Relaxed structures: Sn5Ge4Si

The amount of Sb in Sn5Ge4Si was varied, by putting it in place of one Sn atom (site 5 of 5) in cells of 50, 30 and 20 atoms. In each cell the atoms and the lattice relaxed.

Sn5Ge4Si (Cm), relaxed in r2SCAN:
{"group": "Cm", "cell": {"a": 14.239, "b": 4.318, "c": 10.562, "beta": 119.11}, "sites": [["Ge", "2a", 0.0002, 0, 0.2342], ["Ge", "2a", 0.1894, 0, 0.0444], ["Ge", "2a", 0.2009, 0, 0.818], ["Ge", "2a", 0.3003, 0.5, 0.4405], ["Si", "2a", 0.0072, 0, 0.0101], ["Sn", "2a", 0.0995, 0.5, 0.387], ["Sn", "2a", 0.1083, 0.5, 0.6608], ["Sn", "2a", 0.2981, 0.5, 0.1884], ["Sn", "2a", 0.3925, 0, 0.5958], ["Sn", "2a", 0.4035, 0, 0.8708]]}

Sn5Ge4Si (Cm), relaxed in PBEsol:
{"group": "Cm", "cell": {"a": 14.201, "b": 4.309, "c": 10.531, "beta": 119.1}, "sites": [["Ge", "2a", 0.1995, 0, 0.5594], ["Ge", "2a", 0.2991, 0.5, 0.1821], ["Ge", "2a", 0.3107, 0.5, 0.9555], ["Ge", "2a", 0.4999, 0.5, 0.7658], ["Si", "2a", 0.4929, 0.5, 0.9901], ["Sn", "2a", 0.0964, 0.5, 0.1288], ["Sn", "2a", 0.1075, 0.5, 0.4038], ["Sn", "2a", 0.2019, 0, 0.8119], ["Sn", "2a", 0.3917, 0, 0.3394], ["Sn", "2a", 0.4006, 0, 0.6131]]}

Sb substituting for Sn (site 5 of 5) in Sn5Ge4Si (Cm), 4% Sb, relaxed in r2SCAN:
50
Lattice="-5.161 0 9.2274 7.1398 -10.818 0.0245 7.1398 10.818 0.0245" pbc="T T T"
Sn 7.846 -8.656 1.221
Sn 7.843 -4.33 1.223
Sn 7.843 0.003 1.223
Sn 7.846 4.329 1.221
Sn 7.856 8.654 1.232
Ge 10.457 -4.319 1.729
Ge 3.337 -2.164 1.69
Ge 10.457 -0.008 1.729
Ge 3.327 2.165 1.69
Ge 10.467 4.326 1.714
Sn 3.839 -4.328 3.139
Sn 3.839 0.001 3.139
Sn 3.85 4.325 3.139
Sn 10.984 -2.164 3.181
Sn 10.99 2.166 3.163
Sn -0.551 -2.164 3.744
Sn -0.552 2.158 3.735
Sn 6.573 -4.345 3.765
Sn 6.573 0.018 3.765
Sn 6.588 4.333 3.76
Ge 7.136 -2.164 5.172
Ge -0.037 -0.003 5.176
Ge 7.112 2.172 5.194
Ge -0.027 4.318 5.169
Ge 7.103 6.493 5.201
Sn 2.559 -8.656 5.669
Sn 2.554 -4.351 5.664
Sn 2.554 0.024 5.664
Sn 2.559 4.329 5.669
Sn 2.577 8.654 5.7
Ge 3.178 -6.497 7.095
Ge 3.135 -2.164 7.067
Ge -3.946 0.009 7.067
Ge 3.178 2.17 7.095
Ge 3.194 6.482 7.092
Sn -1.301 -4.332 7.504
Sb 5.835 -2.164 7.527
Sn -1.301 0.004 7.504
Sn 5.825 2.175 7.507
Sn -1.314 4.316 7.483
Ge -0.494 -6.496 8.836
Ge -0.492 -2.164 8.826
Ge -0.494 2.169 8.836
Ge 6.657 0.038 8.88
Ge -0.483 6.453 8.855
Si 1.922 -6.497 9.162
Si 1.926 -2.164 9.171
Si 9.082 -0.01 9.183
Si 1.922 2.169 9.162
Si 1.942 6.501 9.158

Sb substituting for Sn (site 5 of 5) in Sn5Ge4Si (Cm), 4% Sb, relaxed in PBEsol:
50
Lattice="-5.1477 0 9.2021 7.1204 -10.7898 0.0239 7.1204 10.7898 0.0239" pbc="T T T"
Sn 7.823 -8.635 1.213
Sn 7.821 -4.32 1.217
Sn 7.821 0.004 1.217
Sn 7.823 4.319 1.213
Sn 7.837 8.632 1.224
Ge 10.426 -4.306 1.725
Ge 3.33 -2.158 1.684
Ge 10.426 -0.01 1.725
Ge 3.315 2.159 1.685
Ge 10.436 4.314 1.709
Sn 3.825 -4.317 3.131
Sn 3.825 0.001 3.131
Sn 3.838 4.314 3.131
Sn 10.951 -2.158 3.176
Sn 10.959 2.16 3.155
Sn -0.549 -2.158 3.728
Sn -0.548 2.15 3.721
Sn 6.572 4.324 3.745
Sn 6.555 -4.335 3.751
Sn 6.555 0.019 3.751
Ge -0.039 -4.312 5.163
Ge 7.115 -2.158 5.154
Ge -0.039 -0.004 5.163
Ge 7.091 2.168 5.178
Ge -0.029 4.306 5.154
Sn 2.549 -4.34 5.65
Sn 2.549 0.024 5.65
Sn 2.553 -8.634 5.652
Sn 2.553 4.318 5.652
Sn 2.571 8.632 5.688
Ge 3.132 -2.158 7.049
Ge -3.934 0.01 7.048
Ge 3.17 -6.482 7.076
Ge 3.17 2.166 7.076
Ge 3.186 6.464 7.072
Sn -1.299 -4.321 7.486
Sb 5.818 -2.158 7.506
Sn -1.299 0.006 7.486
Sn 5.807 2.168 7.487
Sn -1.314 4.306 7.463
Ge -0.492 -6.481 8.811
Ge -0.487 -2.158 8.798
Ge -0.492 2.165 8.811
Ge -0.484 6.438 8.83
Ge 6.637 0.036 8.853
Si 1.916 -6.48 9.139
Si 1.923 -2.158 9.148
Si 1.916 2.164 9.139
Si 1.935 6.486 9.133
Si 9.056 -0.012 9.157

Sb substituting for Sn (site 5 of 5) in Sn5Ge4Si (Cm), 6.67% Sb, relaxed in r2SCAN:
30
Lattice="7.1411 -6.5045 0.0258 7.1411 6.5045 0.0258 -5.1604 0 9.2423" pbc="T T T"
Sn 7.839 -4.335 1.227
Sn 7.839 -0.001 1.227
Sn 7.854 4.336 1.236
Ge 3.336 -2.168 1.692
Ge 10.459 -0.011 1.729
Ge 3.317 2.179 1.704
Sn 3.846 -4.337 3.137
Sn 3.846 0.001 3.137
Sn 3.842 4.336 3.16
Sn 6.579 -4.353 3.774
Sn 6.579 0.017 3.774
Sn 6.587 4.336 3.772
Ge 7.131 -2.168 5.181
Ge -0.028 -0.008 5.182
Ge 7.113 2.176 5.208
Sn 2.564 -4.357 5.67
Sn 2.564 0.02 5.67
Sn 2.574 4.336 5.705
Ge 3.186 -6.501 7.11
Ge 3.139 -2.168 7.078
Ge 3.186 2.165 7.11
Sb 5.84 -2.168 7.542
Sn -1.307 -0.013 7.5
Sn 5.834 2.181 7.526
Ge -0.487 -2.168 8.847
Ge 6.658 0.039 8.895
Ge -0.483 2.129 8.869
Si 1.93 -2.168 9.182
Si 9.081 -0.01 9.206
Si 1.939 2.178 9.18

Sb substituting for Sn (site 5 of 5) in Sn5Ge4Si (Cm), 6.67% Sb, relaxed in PBEsol:
30
Lattice="7.1201 -6.4863 0.0255 7.1201 6.4863 0.0255 -5.1455 0 9.2163" pbc="T T T"
Sn 7.811 -4.324 1.221
Sn 7.811 0 1.221
Sn 7.835 4.324 1.229
Ge 3.329 -2.162 1.688
Ge 10.423 -0.013 1.725
Ge 3.303 2.175 1.699
Sn 3.834 -4.327 3.128
Sn 3.834 0.003 3.128
Sn 3.823 4.324 3.156
Sn 6.562 -4.344 3.762
Sn 6.562 0.02 3.762
Sn 6.566 4.324 3.755
Ge 7.108 -2.162 5.164
Ge -0.028 -0.012 5.168
Ge 7.093 2.174 5.193
Sn 2.561 -4.344 5.653
Sn 2.561 0.02 5.653
Sn 2.566 4.324 5.694
Ge 3.178 -6.482 7.091
Ge 3.137 -2.162 7.059
Ge 3.178 2.158 7.091
Sb 5.823 -2.162 7.521
Sn -1.305 -0.013 7.48
Sn 5.815 2.175 7.506
Ge -0.481 -2.162 8.819
Ge -0.483 2.125 8.843
Ge 6.637 0.037 8.869
Si 1.927 -2.162 9.158
Si 9.052 -0.012 9.182
Si 1.932 2.174 9.156

Sb substituting for Sn (site 5 of 5) in Sn5Ge4Si (Cm), 10% Sb, relaxed in r2SCAN:
20
Lattice="-7.1475 2.1762 -0.0221 -0.0007 8.7024 0.0112 -1.9811 -2.1874 -9.2636" pbc="T T T"
Sn -8.436 2.159 -8.078
Sn -8.422 6.521 -8.074
Ge -5.807 2.173 -7.587
Ge -5.803 6.51 -7.577
Sn -5.288 -0.009 -6.156
Sn -5.276 4.339 -6.14
Sn -2.551 0.005 -5.51
Sn -2.54 4.335 -5.507
Ge -2.006 2.17 -4.087
Ge -1.997 6.518 -4.09
Sn -6.562 4.334 -3.613
Sn -6.55 8.72 -3.592
Ge -5.944 2.181 -2.181
Ge -5.983 6.519 -2.2
Sn -3.295 2.176 -1.778
Sb -3.282 6.524 -1.728
Ge -2.459 4.301 -0.398
Ge -2.466 8.748 -0.392
Si -0.043 -0.002 -0.089
Si -0.038 4.355 -0.074

Sb substituting for Sn (site 5 of 5) in Sn5Ge4Si (Cm), 10% Sb, relaxed in PBEsol:
20
Lattice="-7.1223 2.1716 -0.0182 -0.0019 8.6801 0.0126 -1.9693 -2.183 -9.2318" pbc="T T T"
Sn -8.41 2.151 -8.051
Sn -8.39 6.505 -8.042
Ge -5.789 2.168 -7.559
Ge -5.781 6.492 -7.545
Sn -5.268 -0.008 -6.134
Sn -5.259 4.326 -6.114
Sn -2.536 0.005 -5.49
Sn -2.529 4.323 -5.49
Ge -1.995 2.166 -4.071
Ge -1.988 6.499 -4.075
Sn -6.532 4.325 -3.594
Sn -6.52 8.698 -3.575
Ge -5.922 2.176 -2.17
Ge -5.954 6.505 -2.186
Sn -3.286 2.171 -1.77
Sb -3.269 6.507 -1.718
Ge -2.45 4.291 -0.397
Ge -2.46 8.724 -0.389
Si -0.044 -0.005 -0.088
Si -0.036 4.347 -0.069
